Relaxed structures: ZnS

In ZnS, one S atom in 12 (site 1 of 3) was replaced by Cl, As or Sb. All runs used one cell of 24 atoms, in which the atoms and the lattice relaxed.

ZnS (R3m), relaxed in LDA (GPAW):
{"group": "R3m", "cell": {"a": 3.734, "c": 27.549}, "sites": [["S", "3a", 0, 0, 0.0832], ["S", "3a", 0, 0, 0.3054], ["S", "3a", 0, 0, 0.5278], ["Zn", "3a", 0, 0, 0.2223], ["Zn", "3a", 0, 0, 0.4446], ["Zn", "3a", 0, 0, 0]]}

Cl substituting for S (site 1 of 3) in ZnS (R3m), 1 in 12, relaxed in LDA (GPAW):
{"group": "R3m", "cell": {"a": 7.542, "c": 27.639}, "sites": [["Cl", "3a", 0, 0, 0.9171], ["S", "3a", 0, 0, 0.4716], ["S", "3a", 0, 0, 0.6948], ["S", "9b", 0.1671, 0.3342, 0.8049], ["S", "9b", 0.1681, 0.3362, 0.0275], ["S", "9b", 0.1682, 0.3364, 0.2503], ["Zn", "3a", 0, 0, 0.0071], ["Zn", "3a", 0, 0, 0.5544], ["Zn", "3a", 0, 0, 0.7783], ["Zn", "9b", 0.1673, 0.3345, 0.1108], ["Zn", "9b", 0.1674, 0.3349, 0.3339], ["Zn", "9b", 0.1783, 0.3567, 0.887]]}

As substituting for S (site 1 of 3) in ZnS (R3m), 1 in 12, spin-polarized, relaxed in LDA (GPAW):
{"group": "R3m", "cell": {"a": 7.463, "c": 27.892}, "sites": [["As", "3a", 0, 0, 0.0811], ["S", "3a", 0, 0, 0.3057], ["S", "3a", 0, 0, 0.526], ["S", "9b", 0.0019, 0.501, 0.5288], ["S", "9b", 0.0033, 0.5017, 0.3041], ["S", "9b", 0.1673, 0.3347, 0.4163], ["Zn", "3a", 0, 0, 0.2229], ["Zn", "3a", 0, 0, 0.4437], ["Zn", "3a", 0, 0, 0.9974], ["Zn", "9b", 0.0037, 0.5018, 0.2226], ["Zn", "9b", 0.0047, 0.5024, 0.447], ["Zn", "9b", 0.1674, 0.3348, 0.3334]]}

Sb substituting for S (site 1 of 3) in ZnS (R3m), 1 in 12, spin-polarized, relaxed in LDA (GPAW):
{"group": "R3m", "cell": {"a": 7.506, "c": 28.109}, "sites": [["S", "3a", 0, 0, 0.4749], ["S", "3a", 0, 0, 0.6941], ["S", "9b", 0.0012, 0.5006, 0.9171], ["S", "9b", 0.1684, 0.3368, 0.8032], ["S", "9b", 0.1703, 0.3405, 0.03], ["Sb", "3a", 0, 0, 0.9199], ["Zn", "3a", 0, 0, 0.008], ["Zn", "3a", 0, 0, 0.5566], ["Zn", "3a", 0, 0, 0.777], ["Zn", "9b", 0.0016, 0.5008, 0], ["Zn", "9b", 0.17, 0.34, 0.1108], ["Zn", "9b", 0.1762, 0.3524, 0.8842]]}
